Computed properties of Ge3SSeTe (Cm)

The starting structure is that of GeTe (R3m), with 1/3 of the Te replaced by S and 1/3 of the Te replaced by Se in one ordered arrangement.

How was it computed?
PBE: plane-wave DFT (VASP), gave the structure
PBE0@PBE: hybrid DFT (GPAW), at the PBE geometry
PET-MAD-S 1.6: machine-learned potential, relaxed for itself
GLLB-SC: DFT with a model potential (GPAW), at the PBE geometry

Computing times, on virtual CPUs of a shared server
Method | k-points | One run
PBE (VASP) | 8×8×3 | not given
GLLB-SC (GPAW) | 8×8×3 | 62 s on 2 CPUs
PBE0@PBE (GPAW) | 4×4×2 | 54 s on 2 CPUs
PET-MAD-S 1.6 | n/a | under 1 s on 1 CPU
One run is the wall time to compute the 6-atom cell from scratch, at fixed geometry with those k-points, plus any analysis of its bands, orbitals and charges, which differs between methods.

Spin-orbit coupling is left out of the properties listed below, though the crystal holds Te. The formation energy's elemental references include the S8 molecule.

Where are the atoms?
The crystal is monoclinic, Cm (No. 8), with a = 7.448 Å, b = 4.018 Å, c = 9.799 Å, β = 92.5°. Its sites are S 2a (0.285, 0, 0.183); Ge 2a (0.016, 0, 0.021), 2a (0.341, 0, 0.652), 2a (0.679, 0, 0.324); Se 2a (0.959, 0, 0.498); Te 2a (0.637, 0, 0.844).

What does the calculation predict?
Band gap (eV): PBE gives 0.56, PBE0@PBE gives 1.46, GLLB-SC gives 1.06
Formation energy (eV/atom): PBE gives −0.165, PET-MAD-S 1.6 gives −0.116
Volume per atom (Å³): PBE gives 24.42, PET-MAD-S 1.6 gives 24.56
Bulk modulus (GPa): PET-MAD-S 1.6 gives 28
Harmonic-mean electron mass (m_e): PBE gives 0.201, GLLB-SC gives 0.210
Highest TO phonon at Γ (cm⁻¹): PET-MAD-S 1.6 gives 245

In PBE the gap is nearly direct; the valence edge is mainly Ge s, S p and Te p.

What is known of its stability?
The polar vibrations of monochalcogenides of Ge, Sn or Pb are sensitive to the pseudopotential, the basis and, with a narrow gap or none, the k-mesh. Under one functional, two programs can differ on them by tens of cm⁻¹, and even on whether the cell is stable, so a difference between methods needn't come from the functional. At 0 K, local-orbital PBE in the program CP2K finds no imaginary vibration at the zone centre.